Relaxed structures: SnGe2Si5

In SnGe2Si5, one Sn atom in 4 was replaced by C, Ga or Pb. All runs used one cell of 32 atoms, in which the atoms and the lattice relaxed.

SnGe2Si5 (Amm2), relaxed in r2SCAN:
{"group": "Amm2", "cell": {"a": 3.973, "b": 7.993, "c": 11.279}, "sites": [["Ge", "2b", 0.5, 0, 0.3745], ["Ge", "2b", 0.5, 0, 0.8882], ["Si", "2a", 0, 0, 0.2466], ["Si", "4d", 0, 0.2376, 0.1193], ["Si", "4e", 0.5, 0.2492, 0.0025], ["Sn", "2a", 0, 0, 0.7471]]}

C substituting for Sn in SnGe2Si5 (Amm2), 1 in 4, relaxed in r2SCAN:
{"group": "Imm2", "cell": {"a": 7.839, "b": 15.621, "c": 11.028}, "sites": [["C", "2a", 0, 0, 0.256], ["Ge", "4d", 0, 0.1055, 0.1444], ["Ge", "4d", 0, 0.1256, 0.6254], ["Ge", "4d", 0, 0.3759, 0.6272], ["Ge", "4d", 0, 0.3788, 0.0939], ["Si", "2a", 0, 0, 0.753], ["Si", "2b", 0, 0.5, 0.7543], ["Si", "4c", 0.2132, 0, 0.3554], ["Si", "4c", 0.237, 0, 0.8825], ["Si", "4d", 0, 0.2498, 0.7547], ["Si", "8e", 0.2358, 0.2446, 0.8849], ["Si", "8e", 0.2376, 0.1227, 0.4854], ["Si", "8e", 0.241, 0.1206, 0.0094], ["Sn", "2b", 0, 0.5, 0.25], ["Sn", "4d", 0, 0.2544, 0.2503]]}

C substituting for Sn in SnGe2Si5 (Amm2), 1 in 4, relaxed in PBEsol:
{"group": "Imm2", "cell": {"a": 7.828, "b": 15.582, "c": 10.991}, "sites": [["C", "2a", 0, 0, 0.2561], ["Ge", "4d", 0, 0.1054, 0.1456], ["Ge", "4d", 0, 0.1258, 0.6259], ["Ge", "4d", 0, 0.3763, 0.6276], ["Ge", "4d", 0, 0.3794, 0.0914], ["Si", "2a", 0, 0, 0.7531], ["Si", "2b", 0, 0.5, 0.7563], ["Si", "4c", 0.2117, 0, 0.3545], ["Si", "4c", 0.2368, 0, 0.8828], ["Si", "4d", 0, 0.2502, 0.7551], ["Si", "8e", 0.2358, 0.2442, 0.8852], ["Si", "8e", 0.2359, 0.1226, 0.4844], ["Si", "8e", 0.2405, 0.1205, 0.0102], ["Sn", "2b", 0, 0.5, 0.25], ["Sn", "4d", 0, 0.2555, 0.2498]]}

Ga substituting for Sn in SnGe2Si5 (Amm2), 1 in 4, relaxed in r2SCAN:
{"group": "Imm2", "cell": {"a": 7.955, "b": 15.731, "c": 11.269}, "sites": [["Ga", "2a", 0, 0, 0.7416], ["Ge", "4d", 0, 0.116, 0.8814], ["Ge", "4d", 0, 0.1252, 0.3752], ["Ge", "4d", 0, 0.3746, 0.8915], ["Ge", "4d", 0, 0.3758, 0.3745], ["Si", "2a", 0, 0, 0.2473], ["Si", "2b", 0, 0.5, 0.2453], ["Si", "4c", 0.2367, 0, 0.1188], ["Si", "4c", 0.2483, 0.5, 0.1267], ["Si", "4d", 0, 0.2502, 0.2471], ["Si", "8e", 0.2368, 0.2494, 0.1188], ["Si", "8e", 0.2469, 0.1246, 0.9999], ["Si", "8e", 0.2489, 0.1236, 0.5048], ["Sn", "2b", 0, 0.5, 0.7465], ["Sn", "4d", 0, 0.2484, 0.7473]]}

Ga substituting for Sn in SnGe2Si5 (Amm2), 1 in 4, relaxed in PBEsol:
{"group": "Imm2", "cell": {"a": 7.947, "b": 15.684, "c": 11.247}, "sites": [["Ga", "2a", 0, 0, 0.2596], ["Ge", "4d", 0, 0.1154, 0.1184], ["Ge", "4d", 0, 0.1252, 0.6248], ["Ge", "4d", 0, 0.3745, 0.1081], ["Ge", "4d", 0, 0.3758, 0.6254], ["Si", "2a", 0, 0, 0.7528], ["Si", "2b", 0, 0.5, 0.7549], ["Si", "4c", 0.2366, 0, 0.8811], ["Si", "4c", 0.2481, 0.5, 0.8731], ["Si", "4d", 0, 0.2503, 0.7529], ["Si", "8e", 0.2366, 0.2495, 0.8812], ["Si", "8e", 0.2472, 0.1247, 0.0002], ["Si", "8e", 0.2484, 0.1235, 0.4951], ["Sn", "2b", 0, 0.5, 0.2538], ["Sn", "4d", 0, 0.2482, 0.2528]]}

Pb substituting for Sn in SnGe2Si5 (Amm2), 1 in 4, relaxed in r2SCAN:
{"group": "Imm2", "cell": {"a": 8.008, "b": 15.913, "c": 11.299}, "sites": [["Ge", "4d", 0, 0.125, 0.6255], ["Ge", "4d", 0, 0.1269, 0.1083], ["Ge", "4d", 0, 0.3746, 0.1132], ["Ge", "4d", 0, 0.3749, 0.6255], ["Pb", "2a", 0, 0, 0.2535], ["Si", "2a", 0, 0, 0.7534], ["Si", "2b", 0, 0.5, 0.7536], ["Si", "4c", 0.2335, 0.5, 0.8833], ["Si", "4c", 0.2378, 0, 0.8804], ["Si", "4d", 0, 0.25, 0.7534], ["Si", "8e", 0.2378, 0.2505, 0.8803], ["Si", "8e", 0.2482, 0.3748, 0.9985], ["Si", "8e", 0.2499, 0.3747, 0.4964], ["Sn", "2b", 0, 0.5, 0.2529], ["Sn", "4d", 0, 0.2493, 0.253]]}

Pb substituting for Sn in SnGe2Si5 (Amm2), 1 in 4, relaxed in PBEsol:
{"group": "Imm2", "cell": {"a": 8.002, "b": 15.855, "c": 11.275}, "sites": [["Ge", "4d", 0, 0.125, 0.6256], ["Ge", "4d", 0, 0.127, 0.1074], ["Ge", "4d", 0, 0.3745, 0.1125], ["Ge", "4d", 0, 0.3749, 0.6256], ["Pb", "2a", 0, 0, 0.254], ["Si", "2a", 0, 0, 0.7537], ["Si", "2b", 0, 0.5, 0.7538], ["Si", "4c", 0.2331, 0.5, 0.8834], ["Si", "4c", 0.2374, 0, 0.8804], ["Si", "4d", 0, 0.25, 0.7536], ["Si", "8e", 0.2374, 0.2505, 0.8803], ["Si", "8e", 0.2488, 0.3748, 0.9985], ["Si", "8e", 0.2491, 0.3747, 0.4963], ["Sn", "2b", 0, 0.5, 0.2535], ["Sn", "4d", 0, 0.2491, 0.2537]]}
